Relaxed structures: Zr2NbAu

In Zr2NbAu, every Zr atom was replaced by Ti, Hf or Ta. Each began in the structure of Zr2NbAu, and the atoms and the lattice relaxed within its symmetry.

Zr2NbAu (P4/mmm), relaxed in TM (VASP):
{"group": "P4/mmm", "cell": {"a": 3.439, "c": 6.65}, "sites": [["Au", "1d", 0.5, 0.5, 0.5], ["Nb", "1c", 0.5, 0.5, 0], ["Zr", "2g", 0, 0, 0.2455]]}

Zr2NbAu (P4/mmm), relaxed in HSE06 (our DFT code):
{"group": "P4/mmm", "cell": {"a": 3.443, "c": 6.733}, "sites": [["Au", "1d", 0.5, 0.5, 0.5], ["Nb", "1c", 0.5, 0.5, 0], ["Zr", "2g", 0, 0, 0.242]]}

Zr2NbAu (P4/mmm), relaxed in LDA (SIESTA):
{"group": "P4/mmm", "cell": {"a": 3.395, "c": 6.553}, "sites": [["Au", "1d", 0.5, 0.5, 0.5], ["Nb", "1c", 0.5, 0.5, 0], ["Zr", "2g", 0, 0, 0.2446]]}

Ti2NbAu (P4/mmm), relaxed in PBEsol (our DFT code):
{"group": "P4/mmm", "cell": {"a": 3.245, "c": 6.282}, "sites": [["Au", "1d", 0.5, 0.5, 0.5], ["Nb", "1c", 0.5, 0.5, 0], ["Ti", "2g", 0, 0, 0.242]]}

Ti2NbAu (P4/mmm), relaxed in r2SCAN+SOC (our DFT code):
{"group": "P4/mmm", "cell": {"a": 3.271, "c": 6.33}, "sites": [["Au", "1d", 0.5, 0.5, 0.5], ["Nb", "1c", 0.5, 0.5, 0], ["Ti", "2g", 0, 0, 0.244]]}

Ti2NbAu (P4/mmm), relaxed in TM (VASP):
{"group": "P4/mmm", "cell": {"a": 3.258, "c": 6.322}, "sites": [["Au", "1d", 0.5, 0.5, 0.5], ["Nb", "1c", 0.5, 0.5, 0], ["Ti", "2g", 0, 0, 0.2441]]}

Ti2NbAu (P4/mmm), relaxed in HSE06 (our DFT code):
{"group": "P4/mmm", "cell": {"a": 3.262, "c": 6.376}, "sites": [["Au", "1d", 0.5, 0.5, 0.5], ["Nb", "1c", 0.5, 0.5, 0], ["Ti", "2g", 0, 0, 0.2389]]}

Hf2NbAu (P4/mmm), relaxed in PBEsol (our DFT code):
{"group": "P4/mmm", "cell": {"a": 3.383, "c": 6.631}, "sites": [["Au", "1d", 0.5, 0.5, 0.5], ["Hf", "2g", 0, 0, 0.2448], ["Nb", "1c", 0.5, 0.5, 0]]}

Hf2NbAu (P4/mmm), relaxed in r2SCAN+SOC (our DFT code):
{"group": "P4/mmm", "cell": {"a": 3.411, "c": 6.669}, "sites": [["Au", "1d", 0.5, 0.5, 0.5], ["Hf", "2g", 0, 0, 0.2464], ["Nb", "1c", 0.5, 0.5, 0]]}

Hf2NbAu (P4/mmm), relaxed in TM (VASP):
{"group": "P4/mmm", "cell": {"a": 3.388, "c": 6.653}, "sites": [["Au", "1d", 0.5, 0.5, 0.5], ["Hf", "2g", 0, 0, 0.2461], ["Nb", "1c", 0.5, 0.5, 0]]}

Hf2NbAu (P4/mmm), relaxed in HSE06 (our DFT code):
{"group": "P4/mmm", "cell": {"a": 3.401, "c": 6.811}, "sites": [["Au", "1d", 0.5, 0.5, 0.5], ["Hf", "2g", 0, 0, 0.2417], ["Nb", "1c", 0.5, 0.5, 0]]}

Ta2NbAu (P4/mmm), relaxed in PBEsol (our DFT code):
{"group": "P4/mmm", "cell": {"a": 3.354, "c": 6.187}, "sites": [["Au", "1d", 0.5, 0.5, 0.5], ["Nb", "1c", 0.5, 0.5, 0], ["Ta", "2g", 0, 0, 0.2398]]}

Ta2NbAu (P4/mmm), relaxed in r2SCAN+SOC (our DFT code):
{"group": "P4/mmm", "cell": {"a": 3.376, "c": 6.21}, "sites": [["Au", "1d", 0.5, 0.5, 0.5], ["Nb", "1c", 0.5, 0.5, 0], ["Ta", "2g", 0, 0, 0.2414]]}

Ta2NbAu (P4/mmm), relaxed in TM (VASP):
{"group": "P4/mmm", "cell": {"a": 3.364, "c": 6.208}, "sites": [["Au", "1d", 0.5, 0.5, 0.5], ["Nb", "1c", 0.5, 0.5, 0], ["Ta", "2g", 0, 0, 0.2406]]}

Ta2NbAu (P4/mmm), relaxed in HSE06 (our DFT code):
{"group": "P4/mmm", "cell": {"a": 3.364, "c": 6.26}, "sites": [["Au", "1d", 0.5, 0.5, 0.5], ["Nb", "1c", 0.5, 0.5, 0], ["Ta", "2g", 0, 0, 0.2383]]}

Ta2NbAu (P4/mmm), relaxed in LDA (SIESTA):
{"group": "P4/mmm", "cell": {"a": 3.327, "c": 6.14}, "sites": [["Au", "1d", 0.5, 0.5, 0.5], ["Nb", "1c", 0.5, 0.5, 0], ["Ta", "2g", 0, 0, 0.2396]]}

Ti2NbAu (P4/mmm), held on the lattice of Zr2NbAu, relaxed in r2SCAN (our DFT code):
{"group": "P4/mmm", "cell": {"a": 3.449, "c": 6.716}, "sites": [["Au", "1d", 0.5, 0.5, 0.5], ["Nb", "1c", 0.5, 0.5, 0], ["Ti", "2g", 0, 0, 0.2354]]}

Ti2NbAu (P4/mmm), held on the lattice of Zr2NbAu, relaxed in PBEsol (our DFT code):
{"group": "P4/mmm", "cell": {"a": 3.428, "c": 6.58}, "sites": [["Au", "1d", 0.5, 0.5, 0.5], ["Nb", "1c", 0.5, 0.5, 0], ["Ti", "2g", 0, 0, 0.2367]]}

Ti2NbAu (P4/mmm), held on the lattice of Zr2NbAu, relaxed in r2SCAN+SOC (our DFT code):
{"group": "P4/mmm", "cell": {"a": 3.453, "c": 6.675}, "sites": [["Au", "1d", 0.5, 0.5, 0.5], ["Nb", "1c", 0.5, 0.5, 0], ["Ti", "2g", 0, 0, 0.2383]]}

Ti2NbAu (P4/mmm), held on the lattice of Zr2NbAu, relaxed in TM (VASP):
{"group": "P4/mmm", "cell": {"a": 3.439, "c": 6.65}, "sites": [["Au", "1d", 0.5, 0.5, 0.5], ["Nb", "1c", 0.5, 0.5, 0], ["Ti", "2g", 0, 0, 0.24]]}

Ti2NbAu (P4/mmm), held on the lattice of Zr2NbAu, relaxed in HSE06 (our DFT code):
{"group": "P4/mmm", "cell": {"a": 3.443, "c": 6.732}, "sites": [["Au", "1d", 0.5, 0.5, 0.5], ["Nb", "1c", 0.5, 0.5, 0], ["Ti", "2g", 0, 0, 0.2298]]}
